Relaxed structures: BaScSi

Films of BaScSi with (100) faces were cut to different thicknesses. Each has the bulk's composition, and bare surfaces. Indices refer to the conventional cell of the ordered crystal (P4/nmm). The in-plane lattice was held at the bulk's, and all atoms relaxed.

BaScSi (P4/nmm), relaxed in r2SCAN (VASP):
{"group": "P4/nmm", "origin": 2, "cell": {"a": 4.849, "c": 7.45}, "sites": [["Ba", "2c", 0.25, 0.25, 0.6443], ["Sc", "2a", 0.25, 0.75, 0], ["Si", "2c", 0.25, 0.25, 0.179]]}

BaScSi (P4/nmm), relaxed in PBEsol (GPAW):
{"group": "P4/nmm", "origin": 2, "cell": {"a": 4.777, "c": 7.384}, "sites": [["Ba", "2c", 0.25, 0.25, 0.6437], ["Sc", "2a", 0.25, 0.75, 0], ["Si", "2c", 0.25, 0.25, 0.1813]]}

The (100) surface of BaScSi (P4/nmm), 4.8 Å film, relaxed in r2SCAN (VASP):
6
Lattice="4.8493 0 0 0 7.4507 0 0 0 15.3869" pbc="T T F"
Ba 2.425 2.752 6.003
Sc 0 6.946 6.585
Si 2.425 5.834 7.233
Si 0 1.617 8.154
Sc 2.425 0.505 8.802
Ba 0 4.699 9.384

The (100) surface of BaScSi (P4/nmm), 4.8 Å film, relaxed in PBEsol (GPAW):
6
Lattice="4.7772 0 0 0 7.384 0 0 0 15.3869" pbc="T T F"
Ba 2.389 2.737 6.029
Sc 0 6.851 6.624
Si 2.389 5.745 7.286
Si 0 1.639 8.1
Sc 2.389 0.533 8.762
Ba 0 4.647 9.358

The (100) surface of BaScSi (P4/nmm), 7.2 Å film, relaxed in r2SCAN (VASP):
9
Lattice="4.8493 0 0 0 7.4507 0 0 0 17.7739" pbc="T T F"
Ba 2.425 2.698 5.998
Sc 0 7.337 6.499
Si 2.425 6.129 6.616
Sc 2.425 0.14 8.887
Si 0 1.369 8.887
Ba 0 4.714 8.887
Si 2.425 6.129 11.158
Sc 0 7.337 11.274
Ba 2.425 2.698 11.776

The (100) surface of BaScSi (P4/nmm), 7.2 Å film, relaxed in PBEsol (GPAW):
9
Lattice="4.7772 0 0 0 7.384 0 0 0 17.7739" pbc="T T F"
Ba 2.389 2.666 6.199
Sc 0 7.264 6.548
Si 2.389 6.064 6.629
Sc 2.389 0.126 8.887
Si 0 1.388 8.887
Ba 0 4.703 8.887
Si 2.389 6.064 11.145
Sc 0 7.264 11.225
Ba 2.389 2.666 11.575

The (100) surface of BaScSi (P4/nmm), 9.5 Å film, relaxed in r2SCAN (VASP):
12
Lattice="4.8493 0 0 0 7.4507 0 0 0 20.1608" pbc="T T F"
Ba 2.425 2.464 6.116
Sc 0 7.051 6.484
Si 2.425 5.848 6.719
Si 0 1.236 8.707
Sc 2.425 7.405 8.903
Ba 0 4.631 8.955
Ba 2.425 2.82 11.206
Sc 0 0.046 11.257
Si 2.425 6.215 11.454
Si 0 1.602 13.441
Sc 2.425 0.4 13.676
Ba 0 4.987 14.044

The (100) surface of BaScSi (P4/nmm), 9.5 Å film, relaxed in PBEsol (GPAW):
12
Lattice="4.7772 0 0 0 7.384 0 0 0 20.1608" pbc="T T F"
Ba 2.389 2.414 6.283
Sc 0 6.931 6.543
Si 2.389 5.746 6.777
Si 0 1.229 8.684
Sc 2.389 7.306 8.934
Ba 0 4.582 9.014
Ba 2.389 2.802 11.147
Sc 0 0.078 11.227
Si 2.389 6.155 11.477
Si 0 1.638 13.384
Sc 2.389 0.453 13.617
Ba 0 4.97 13.878

The (100) surface of BaScSi (P4/nmm), 11.9 Å film, relaxed in r2SCAN (VASP):
15
Lattice="4.8493 0 0 0 7.4507 0 0 0 22.5478" pbc="T T F"
Ba 2.425 2.634 6.07
Sc 0 7.244 6.46
Si 2.425 6.037 6.638
Si 0 1.37 8.745
Sc 2.425 0.102 8.857
Ba 0 4.768 8.903
Sc 0 0.139 11.274
Ba 2.425 2.773 11.274
Si 2.425 6.23 11.274
Ba 0 4.768 13.644
Sc 2.425 0.102 13.691
Si 0 1.37 13.803
Si 2.425 6.037 15.909
Sc 0 7.244 16.087
Ba 2.425 2.634 16.478

The (100) surface of BaScSi (P4/nmm), 11.9 Å film, relaxed in PBEsol (GPAW):
15
Lattice="4.7772 0 0 0 7.384 0 0 0 22.5478" pbc="T T F"
Ba 2.389 2.605 6.243
Sc 0 7.17 6.534
Si 2.389 5.968 6.699
Si 0 1.379 8.765
Sc 2.389 0.097 8.896
Ba 0 4.738 8.955
Sc 0 0.142 11.274
Ba 2.389 2.757 11.274
Si 2.389 6.157 11.274
Ba 0 4.738 13.593
Sc 2.389 0.097 13.652
Si 0 1.379 13.783
Si 2.389 5.968 15.849
Sc 0 7.17 16.013
Ba 2.389 2.605 16.305
